Relaxed structures: In5Sn3

One point defect at a time was put into In5Sn3: In vacancy (site 1 of 3); In vacancy (site 2 of 3); In vacancy (site 3 of 3). The perfect cell has 32 atoms. Its lattice was held, and the atoms relaxed.

In5Sn3 (P4/mmm), relaxed in PBEsol:
{"group": "P4/mmm", "cell": {"a": 3.49, "c": 17.007}, "sites": [["In", "1a", 0, 0, 0], ["In", "2g", 0, 0, 0.2498], ["In", "2h", 0.5, 0.5, 0.3757], ["Sn", "1b", 0, 0, 0.5], ["Sn", "2h", 0.5, 0.5, 0.125]]}

A neutral In vacancy (site 1 of 3) in In5Sn3 (P4/mmm), 32-atom cell, relaxed in r2SCAN:
{"group": "I4/mmm", "cell": {"a": 7.04, "c": 34.455}, "sites": [["In", "2b", 0, 0, 0.5], ["In", "4c", 0, 0.5, 0], ["In", "4e", 0, 0, 0.1285], ["In", "4e", 0, 0, 0.3869], ["In", "8g", 0, 0.5, 0.1235], ["In", "16m", 0.2355, 0.2355, 0.3127], ["Sn", "4d", 0, 0.5, 0.25], ["Sn", "4e", 0, 0, 0.2437], ["Sn", "16m", 0.2313, 0.2313, 0.0602]]}

A neutral In vacancy (site 1 of 3) in In5Sn3 (P4/mmm), 32-atom cell, relaxed in PBEsol:
{"group": "I4/mmm", "cell": {"a": 6.979, "c": 34.014}, "sites": [["In", "2b", 0, 0, 0.5], ["In", "4c", 0, 0.5, 0], ["In", "4e", 0, 0, 0.1274], ["In", "4e", 0, 0, 0.3837], ["In", "8g", 0, 0.5, 0.1233], ["In", "16m", 0.2393, 0.2393, 0.3131], ["Sn", "4d", 0, 0.5, 0.25], ["Sn", "4e", 0, 0, 0.2452], ["Sn", "16m", 0.2372, 0.2372, 0.0598]]}

A neutral In vacancy (site 2 of 3) in In5Sn3 (P4/mmm), 32-atom cell, relaxed in r2SCAN:
{"group": "I4mm", "cell": {"a": 7.04, "c": 34.455}, "sites": [["In", "2a", 0, 0, 0.3691], ["In", "2a", 0, 0, 0.5122], ["In", "2a", 0, 0, 0.6206], ["In", "2a", 0, 0, 0.8819], ["In", "2a", 0, 0, 0.9938], ["In", "4b", 0, 0.5, 0.0016], ["In", "4b", 0, 0.5, 0.1253], ["In", "4b", 0, 0.5, 0.3753], ["In", "8c", 0.2392, 0.2392, 0.811], ["In", "8c", 0.2417, 0.2417, 0.1855], ["Sn", "2a", 0, 0, 0.2497], ["Sn", "2a", 0, 0, 0.7422], ["Sn", "4b", 0, 0.5, 0.2501], ["Sn", "8c", 0.2277, 0.2277, 0.0656], ["Sn", "8c", 0.2317, 0.2317, 0.4382]]}

A neutral In vacancy (site 2 of 3) in In5Sn3 (P4/mmm), 32-atom cell, relaxed in PBEsol:
{"group": "I4mm", "cell": {"a": 6.979, "c": 34.014}, "sites": [["In", "2a", 0, 0, 0.3704], ["In", "2a", 0, 0, 0.5094], ["In", "2a", 0, 0, 0.6226], ["In", "2a", 0, 0, 0.8801], ["In", "2a", 0, 0, 0.9962], ["In", "4b", 0, 0.5, 0.0018], ["In", "4b", 0, 0.5, 0.1251], ["In", "4b", 0, 0.5, 0.3751], ["In", "8c", 0.2406, 0.2406, 0.185], ["In", "8c", 0.2407, 0.2407, 0.8112], ["Sn", "2a", 0, 0, 0.2506], ["Sn", "2a", 0, 0, 0.7428], ["Sn", "4b", 0, 0.5, 0.2493], ["Sn", "8c", 0.2339, 0.2339, 0.0655], ["Sn", "8c", 0.2377, 0.2377, 0.4384]]}

A neutral In vacancy (site 3 of 3) in In5Sn3 (P4/mmm), 32-atom cell, relaxed in r2SCAN:
{"group": "I4mm", "cell": {"a": 7.04, "c": 34.455}, "sites": [["In", "2a", 0, 0, 0.0508], ["In", "2a", 0, 0, 0.5671], ["In", "2a", 0, 0, 0.9407], ["In", "4b", 0, 0.5, 0.0611], ["In", "4b", 0, 0.5, 0.4376], ["In", "8c", 0.2369, 0.2369, 0.1245], ["In", "8c", 0.2405, 0.2405, 0.7508], ["In", "8c", 0.2406, 0.2406, 0.3772], ["Sn", "2a", 0, 0, 0.1931], ["Sn", "2a", 0, 0, 0.3126], ["Sn", "2a", 0, 0, 0.6833], ["Sn", "2a", 0, 0, 0.8213], ["Sn", "4b", 0, 0.5, 0.1867], ["Sn", "4b", 0, 0.5, 0.3118], ["Sn", "8c", 0.2287, 0.2287, 0.4973]]}

A neutral In vacancy (site 3 of 3) in In5Sn3 (P4/mmm), 32-atom cell, relaxed in PBEsol:
{"group": "I4mm", "cell": {"a": 6.979, "c": 34.014}, "sites": [["In", "2a", 0, 0, 0.0531], ["In", "2a", 0, 0, 0.5658], ["In", "2a", 0, 0, 0.9392], ["In", "4b", 0, 0.5, 0.0608], ["In", "4b", 0, 0.5, 0.4378], ["In", "8c", 0.2391, 0.2391, 0.1241], ["In", "8c", 0.2402, 0.2402, 0.3777], ["In", "8c", 0.2409, 0.2409, 0.7508], ["Sn", "2a", 0, 0, 0.1924], ["Sn", "2a", 0, 0, 0.3113], ["Sn", "2a", 0, 0, 0.6832], ["Sn", "2a", 0, 0, 0.8201], ["Sn", "4b", 0, 0.5, 0.1872], ["Sn", "4b", 0, 0.5, 0.313], ["Sn", "8c", 0.2347, 0.2347, 0.4973]]}
